Relaxed structures: In4AlP4As

In In4AlP4As, every In atom was replaced by Ga or Sb. Each began in the structure of In4AlP4As, and the atoms and the lattice relaxed within its symmetry.

In4AlP4As (I-4m2), relaxed in SCAN+rVV10 (VASP):
{"group": "I-4m2", "cell": {"a": 4.121, "c": 29.129}, "sites": [["Al", "2a", 0, 0, 0], ["As", "2c", 0, 0.5, 0.25], ["In", "4e", 0, 0, 0.1958], ["In", "4e", 0, 0, 0.406], ["P", "4f", 0, 0.5, 0.0427], ["P", "4f", 0, 0.5, 0.6448]]}

Ga4AlP4As (I-4m2), relaxed in SCAN+rVV10 (VASP):
{"group": "I-4m2", "cell": {"a": 3.886, "c": 27.34}, "sites": [["Al", "2a", 0, 0, 0], ["As", "2c", 0, 0.5, 0.25], ["Ga", "4e", 0, 0, 0.197], ["Ga", "4e", 0, 0, 0.4012], ["P", "4f", 0, 0.5, 0.0493], ["P", "4f", 0, 0.5, 0.648]]}

Ga4AlP4As (I-4m2), relaxed in r2SCAN+rVV10 (our DFT code):
{"group": "I-4m2", "cell": {"a": 3.879, "c": 27.404}, "sites": [["Al", "2a", 0, 0, 0], ["As", "2c", 0, 0.5, 0.25], ["Ga", "4e", 0, 0, 0.1973], ["Ga", "4e", 0, 0, 0.4011], ["P", "4f", 0, 0.5, 0.0494], ["P", "4f", 0, 0.5, 0.6482]]}

Sb4AlP4As (I-4m2), unstable to distortion according to a learned potential, relaxed in PBEsol (our DFT code):
{"group": "I-4m2", "cell": {"a": 3.827, "c": 35.614}, "sites": [["Al", "2a", 0, 0, 0], ["As", "2c", 0, 0.5, 0.25], ["P", "4f", 0, 0.5, 0.0384], ["P", "4f", 0, 0.5, 0.6438], ["Sb", "4e", 0, 0, 0.195], ["Sb", "4e", 0, 0, 0.4107]]}

Sb4AlP4As (I-4m2), unstable to distortion according to a learned potential, relaxed in SCAN+rVV10 (VASP):
{"group": "I-4m2", "cell": {"a": 3.854, "c": 35.654}, "sites": [["Al", "2a", 0, 0, 0], ["As", "2c", 0, 0.5, 0.25], ["P", "4f", 0, 0.5, 0.0376], ["P", "4f", 0, 0.5, 0.6441], ["Sb", "4e", 0, 0, 0.1949], ["Sb", "4e", 0, 0, 0.4113]]}

Sb4AlP4As (I-4m2), unstable to distortion according to a learned potential, relaxed in r2SCAN+rVV10 (our DFT code):
{"group": "I-4m2", "cell": {"a": 3.842, "c": 35.724}, "sites": [["Al", "2a", 0, 0, 0], ["As", "2c", 0, 0.5, 0.25], ["P", "4f", 0, 0.5, 0.038], ["P", "4f", 0, 0.5, 0.6443], ["Sb", "4e", 0, 0, 0.195], ["Sb", "4e", 0, 0, 0.4113]]}

Sb4AlP4As (I-4m2), unstable to distortion according to a learned potential, relaxed in HSE06 (our DFT code):
{"group": "I-4m2", "cell": {"a": 3.86, "c": 35.636}, "sites": [["Al", "2a", 0, 0, 0], ["As", "2c", 0, 0.5, 0.25], ["P", "4f", 0, 0.5, 0.0381], ["P", "4f", 0, 0.5, 0.645], ["Sb", "4e", 0, 0, 0.195], ["Sb", "4e", 0, 0, 0.4118]]}

Sb4AlP4As (I-4m2), held on the lattice of In4AlP4As, relaxed in r2SCAN (our DFT code):
{"group": "I-4m2", "cell": {"a": 4.14, "c": 29.3}, "sites": [["Al", "2a", 0, 0, 0], ["As", "2c", 0, 0.5, 0.25], ["P", "4f", 0, 0.5, 0.0344], ["P", "4f", 0, 0.5, 0.635], ["Sb", "4e", 0, 0, 0.1897], ["Sb", "4e", 0, 0, 0.4157]]}

Sb4AlP4As (I-4m2), held on the lattice of In4AlP4As, relaxed in PBEsol (our DFT code):
{"group": "I-4m2", "cell": {"a": 4.127, "c": 29.13}, "sites": [["Al", "2a", 0, 0, 0], ["As", "2c", 0, 0.5, 0.25], ["P", "4f", 0, 0.5, 0.0342], ["P", "4f", 0, 0.5, 0.6355], ["Sb", "4e", 0, 0, 0.1899], ["Sb", "4e", 0, 0, 0.4157]]}

Sb4AlP4As (I-4m2), held on the lattice of In4AlP4As, relaxed in SCAN+rVV10 (VASP):
{"group": "I-4m2", "cell": {"a": 4.123, "c": 29.11}, "sites": [["Al", "2a", 0, 0, 0], ["As", "2c", 0, 0.5, 0.25], ["P", "4f", 0, 0.5, 0.0339], ["P", "4f", 0, 0.5, 0.6358], ["Sb", "4e", 0, 0, 0.1904], ["Sb", "4e", 0, 0, 0.4156]]}

Sb4AlP4As (I-4m2), held on the lattice of In4AlP4As, relaxed in r2SCAN+rVV10 (our DFT code):
{"group": "I-4m2", "cell": {"a": 4.127, "c": 29.196}, "sites": [["Al", "2a", 0, 0, 0], ["As", "2c", 0, 0.5, 0.25], ["P", "4f", 0, 0.5, 0.0345], ["P", "4f", 0, 0.5, 0.635], ["Sb", "4e", 0, 0, 0.1897], ["Sb", "4e", 0, 0, 0.4156]]}

Sb4AlP4As (I-4m2), held on the lattice of In4AlP4As, relaxed in HSE06 (our DFT code):
{"group": "I-4m2", "cell": {"a": 4.138, "c": 29.271}, "sites": [["Al", "2a", 0, 0, 0], ["As", "2c", 0, 0.5, 0.25], ["P", "4f", 0, 0.5, 0.0345], ["P", "4f", 0, 0.5, 0.6346], ["Sb", "4e", 0, 0, 0.1897], ["Sb", "4e", 0, 0, 0.4162]]}
